Relaxed structures: NbIr2

Films of NbIr2 with (001) faces were cut to different thicknesses. Each has the bulk's composition, and bare surfaces. The in-plane lattice was held at the bulk's, and all atoms relaxed.

NbIr2 (I41/amd), relaxed in PBEsol (Quantum ESPRESSO):
{"group": "I4_1/amd", "origin": 2, "cell": {"a": 3.878, "c": 23.926}, "sites": [["Ir", "8e", 0, 0.25, 0.1245], ["Ir", "8e", 0, 0.25, 0.2922], ["Nb", "8e", 0, 0.25, 0.7964]]}

NbIr2 (I41/amd), relaxed in OFR2 (VASP):
{"group": "I4_1/amd", "origin": 2, "cell": {"a": 3.885, "c": 23.993}, "sites": [["Ir", "8e", 0, 0.25, 0.1254], ["Ir", "8e", 0, 0.25, 0.7921], ["Nb", "8e", 0, 0.25, 0.2966]]}

The (001) surface of NbIr2 (I41/amd), 6.0 Å film, relaxed in r2SCAN (VASP):
6
Lattice="3.8998 0 0 0 3.8998 0 0 0 16.9654" pbc="T T F"
Nb 0 1.95 6.539
Ir 1.95 0 6.608
Ir 0 0 8.483
Ir 1.95 1.95 8.483
Ir 1.95 0 10.357
Nb 0 1.95 10.427

The (001) surface of NbIr2 (I41/amd), 6.0 Å film, relaxed in PBEsol (Quantum ESPRESSO):
6
Lattice="3.8781 0 0 0 3.8781 0 0 0 16.9654" pbc="T T F"
Ir 1.939 0 6.621
Nb 0 1.939 6.55
Ir 0 0 8.483
Ir 1.939 1.939 8.483
Ir 1.939 0 10.344
Nb 0 1.939 10.415

The (001) surface of NbIr2 (I41/amd), 12.0 Å film, relaxed in r2SCAN (VASP):
12
Lattice="3.8998 0 0 0 3.8998 0 0 0 22.9496" pbc="T T F"
Nb 0 1.95 6.494
Ir 1.95 0 6.593
Ir 0 0 8.46
Ir 1.95 1.95 8.481
Nb 0 1.95 10.352
Ir 1.95 0 10.463
Ir 0 0 12.487
Nb 1.95 1.95 12.597
Ir 1.95 0 14.489
Ir 0 1.95 14.469
Ir 0 0 16.357
Nb 1.95 1.95 16.455

The (001) surface of NbIr2 (I41/amd), 12.0 Å film, relaxed in PBEsol (Quantum ESPRESSO):
12
Lattice="3.8781 0 0 0 3.8781 0 0 0 22.9496" pbc="T T F"
Nb 0 1.939 6.537
Ir 1.939 0 6.627
Ir 0 0 8.481
Ir 1.939 1.939 8.503
Nb 0 1.939 10.369
Ir 1.939 0 10.47
Ir 0 0 12.48
Nb 1.939 1.939 12.58
Ir 0 1.939 14.446
Ir 1.939 0 14.468
Ir 0 0 16.323
Nb 1.939 1.939 16.412

The (001) surface of NbIr2 (I41/amd), 18.0 Å film, relaxed in r2SCAN (VASP):
18
Lattice="3.8998 0 0 0 3.8998 0 0 0 28.9338" pbc="T T F"
Nb 0 1.95 6.458
Ir 1.95 0 6.571
Ir 0 0 8.442
Ir 1.95 1.95 8.461
Nb 0 1.95 10.316
Ir 1.95 0 10.447
Ir 0 0 12.477
Nb 1.95 1.95 12.572
Ir 1.95 0 14.479
Ir 0 1.95 14.454
Nb 1.95 1.95 16.362
Ir 0 0 16.457
Ir 0 1.95 18.487
Nb 1.95 0 18.618
Ir 0 0 20.492
Ir 1.95 1.95 20.473
Ir 0 1.95 22.362
Nb 1.95 0 22.476

The (001) surface of NbIr2 (I41/amd), 18.0 Å film, relaxed in PBEsol (Quantum ESPRESSO):
18
Lattice="3.8781 0 0 0 3.8781 0 0 0 28.9338" pbc="T T F"
Nb 0 1.939 6.524
Ir 1.939 0 6.626
Ir 0 0 8.484
Ir 1.939 1.939 8.504
Nb 0 1.939 10.356
Ir 1.939 0 10.474
Ir 0 0 12.49
Nb 1.939 1.939 12.582
Ir 1.939 0 14.481
Ir 0 1.939 14.453
Ir 0 0 16.444
Nb 1.939 1.939 16.352
Ir 0 1.939 18.46
Nb 1.939 0 18.577
Ir 0 0 20.45
Ir 1.939 1.939 20.43
Ir 0 1.939 22.308
Nb 1.939 0 22.41
